Relaxed structures: WMoO6

Biaxial strain was applied to WMoO6 in the (100) plane. Positive strain is tensile. The atoms and the rest of the lattice relaxed, so that the only stress is the imposed one.

WMoO6 (P4cc), relaxed in PBE (CP2K):
{"group": "P4cc", "cell": {"a": 5.222, "c": 8.192}, "sites": [["Mo", "2a", 0, 0, 0.2096], ["O", "2a", 0, 0, 0.4993], ["O", "2b", 0.5, 0.5, 0.0011], ["O", "8d", 0.2034, 0.298, 0.7503], ["W", "2b", 0.5, 0.5, 0.289]]}

WMoO6 (P4cc), -0.5% biaxial strain in the (100) plane, relaxed in PBEsol (our DFT code) (doubtful):
{"group": "Pcc2", "cell": {"a": 5.174, "b": 5.205, "c": 7.934}, "sites": [["Mo", "2a", 0, 0, 0.2885], ["O", "2a", 0, 0, 0.0045], ["O", "2d", 0.5, 0.5, 0.4934], ["O", "4e", 0.1999, 0.2988, 0.75], ["O", "4e", 0.2989, 0.2, 0.2497], ["W", "2d", 0.5, 0.5, 0.2142]]}

WMoO6 (P4cc), -0.5% biaxial strain in the (100) plane, relaxed in r2SCAN (our DFT code):
{"group": "Pcc2", "cell": {"a": 5.154, "b": 5.188, "c": 8.041}, "sites": [["Mo", "2a", 0, 0, 0.2912], ["O", "2a", 0, 0, 0.0028], ["O", "2d", 0.5, 0.5, 0.4953], ["O", "4e", 0.1986, 0.3005, 0.7501], ["O", "4e", 0.3006, 0.1987, 0.2497], ["W", "2d", 0.5, 0.5, 0.2112]]}

WMoO6 (P4cc), -0.5% biaxial strain in the (100) plane, relaxed in PBE (CP2K):
{"group": "Pcc2", "cell": {"a": 5.196, "b": 5.226, "c": 8.152}, "sites": [["Mo", "2a", 0, 0, 0.2902], ["O", "2a", 0, 0, 0.0015], ["O", "2d", 0.5, 0.5, 0.498], ["O", "4e", 0.2005, 0.3009, 0.75], ["O", "4e", 0.3009, 0.2005, 0.2495], ["W", "2d", 0.5, 0.5, 0.2113]]}

WMoO6 (P4cc), -1% biaxial strain in the (100) plane, relaxed in PBEsol (our DFT code) (doubtful):
{"group": "Pcc2", "cell": {"a": 5.148, "b": 5.212, "c": 7.894}, "sites": [["Mo", "2a", 0, 0, 0.2881], ["O", "2a", 0, 0, 0.0054], ["O", "2d", 0.5, 0.5, 0.4926], ["O", "4e", 0.1972, 0.3012, 0.7502], ["O", "4e", 0.3015, 0.1976, 0.2494], ["W", "2d", 0.5, 0.5, 0.2147]]}

WMoO6 (P4cc), -1% biaxial strain in the (100) plane, relaxed in r2SCAN (our DFT code):
{"group": "Pcc2", "cell": {"a": 5.128, "b": 5.198, "c": 8.0}, "sites": [["Mo", "2a", 0, 0, 0.2909], ["O", "2a", 0, 0, 0.0037], ["O", "2d", 0.5, 0.5, 0.4944], ["O", "4e", 0.1965, 0.3023, 0.7503], ["O", "4e", 0.3026, 0.1969, 0.2494], ["W", "2d", 0.5, 0.5, 0.2116]]}

WMoO6 (P4cc), -1% biaxial strain in the (100) plane, relaxed in PBE (CP2K):
{"group": "Pcc2", "cell": {"a": 5.169, "b": 5.237, "c": 8.111}, "sites": [["Mo", "2a", 0, 0, 0.2899], ["O", "2a", 0, 0, 0.0025], ["O", "2d", 0.5, 0.5, 0.497], ["O", "4e", 0.1988, 0.3025, 0.7503], ["O", "4e", 0.3024, 0.1989, 0.2491], ["W", "2d", 0.5, 0.5, 0.2117]]}

WMoO6 (P4cc), -1.5% biaxial strain in the (100) plane, relaxed in PBEsol (our DFT code) (doubtful):
{"group": "Pcc2", "cell": {"a": 5.122, "b": 5.22, "c": 7.854}, "sites": [["Mo", "2a", 0, 0, 0.2877], ["O", "2a", 0, 0, 0.0061], ["O", "2d", 0.5, 0.5, 0.4918], ["O", "4e", 0.1947, 0.3034, 0.7503], ["O", "4e", 0.3039, 0.1954, 0.2492], ["W", "2d", 0.5, 0.5, 0.2153]]}

WMoO6 (P4cc), -1.5% biaxial strain in the (100) plane, relaxed in r2SCAN (our DFT code):
{"group": "Pcc2", "cell": {"a": 5.102, "b": 5.208, "c": 7.96}, "sites": [["Mo", "2a", 0, 0, 0.2906], ["O", "2a", 0, 0, 0.0045], ["O", "2d", 0.5, 0.5, 0.4936], ["O", "4e", 0.1945, 0.304, 0.7505], ["O", "4e", 0.3045, 0.1951, 0.2492], ["W", "2d", 0.5, 0.5, 0.212]]}

WMoO6 (P4cc), -1.5% biaxial strain in the (100) plane, relaxed in PBE (CP2K):
{"group": "Pcc2", "cell": {"a": 5.143, "b": 5.249, "c": 8.07}, "sites": [["Mo", "2a", 0, 0, 0.2897], ["O", "2a", 0, 0, 0.0035], ["O", "2d", 0.5, 0.5, 0.4961], ["O", "4e", 0.1972, 0.3039, 0.7506], ["O", "4e", 0.304, 0.1975, 0.2488], ["W", "2d", 0.5, 0.5, 0.212]]}

WMoO6 (P4cc), -1.5% biaxial strain in the (100) plane, other dimensions held, relaxed in PBEsol (our DFT code) (doubtful):
{"group": "Pcc2", "cell": {"a": 5.122, "b": 5.2, "c": 7.854}, "sites": [["Mo", "2a", 0, 0, 0.2879], ["O", "2a", 0, 0, 0.0064], ["O", "2d", 0.5, 0.5, 0.4916], ["O", "4e", 0.1931, 0.3051, 0.7502], ["O", "4e", 0.3056, 0.1937, 0.2493], ["W", "2d", 0.5, 0.5, 0.2151]]}

WMoO6 (P4cc), -1.5% biaxial strain in the (100) plane, other dimensions held, relaxed in r2SCAN (our DFT code):
{"group": "Pcc2", "cell": {"a": 5.102, "b": 5.18, "c": 7.96}, "sites": [["Mo", "2a", 0, 0, 0.2909], ["O", "2a", 0, 0, 0.0049], ["O", "2d", 0.5, 0.5, 0.4932], ["O", "4e", 0.1926, 0.306, 0.7503], ["O", "4e", 0.3064, 0.1931, 0.2493], ["W", "2d", 0.5, 0.5, 0.2117]]}

WMoO6 (P4cc), -1.5% biaxial strain in the (100) plane, other dimensions held, relaxed in PBE (CP2K):
{"group": "Pcc2", "cell": {"a": 5.143, "b": 5.222, "c": 8.07}, "sites": [["Mo", "2a", 0, 0, 0.2901], ["O", "2a", 0, 0, 0.0039], ["O", "2d", 0.5, 0.5, 0.4957], ["O", "4e", 0.1951, 0.3059, 0.7503], ["O", "4e", 0.3061, 0.1955, 0.2491], ["W", "2d", 0.5, 0.5, 0.2116]]}
